Cubic Zr6Sn2O from first principles

Zr6Sn2O was derived from Ti6Sn2O (Fm-3m) by replacing Ti by Zr.

Method
Structure relaxed by r2SCAN in our DFT code. Relaxed separately: the hybrid HSE06 (our DFT code), PBEsol (our DFT code) and the machine-learned potential PET-OMat-S.

Computing times, on virtual CPUs of a shared AMD EPYC server
Method | k-points | One run
r2SCAN (our DFT code) | 6×6×6 | 27 s on 1 CPU
r2SCAN (VASP) | 6×6×6 | not given
PBEsol (our DFT code) | 6×6×6 | 17 s on 1 CPU
r2SCAN+rVV10 (our DFT code) | 6×6×6 | 37 s on 2 CPUs
HSE06 (our DFT code) | 6×6×6 | 66 s on 6 CPUs
PET-OMat-S | n/a | under 1 s on 1 CPU
One run is the wall time to compute the 9-atom cell from scratch, at fixed geometry with those k-points, plus any analysis of its bands, orbitals and charges, which differs between methods.

HSE06 tends to make a metal's bands too wide and its moments too large, so a GGA is often nearer to measurement. The density of states is a broadened average over interpolated bands, and can be 20% or more from the value at the Fermi level itself.

Structure
The crystal is cubic (Fm-3m). Its primitive cell in POSCAR format:
Zr6Sn2O
1.0
0 4.4883 4.4883
4.4883 0 4.4883
4.4883 4.4883 0
O Zr Sn
1 6 2
Direct
0 0 0
0.7458 0.2542 0.2542
0.2542 0.7458 0.7458
0.2542 0.7458 0.2542
0.7458 0.2542 0.7458
0.2542 0.2542 0.7458
0.7458 0.7458 0.2542
0.25 0.25 0.25
0.75 0.75 0.75

Properties
Method | Formation energy (eV/atom) | Volume per atom (Å³) | Density of states at E_F (states/eV per atom) | Highest phonon at Γ (cm⁻¹)
r2SCAN | −0.910 | 20.09 | 1.03 | n/a
HSE06 | −0.874 | 19.90 | 0.89 | n/a
PBEsol | −0.924 | 19.49 | 1.10 | 422
PET-OMat-S | n/a | 20.23 | n/a | 390

It has no band gap in r2SCAN, and the states at the Fermi level are mainly Zr d. It has none in HSE06 either.

Stability
At 0 K, PBEsol finds it unstable against strain.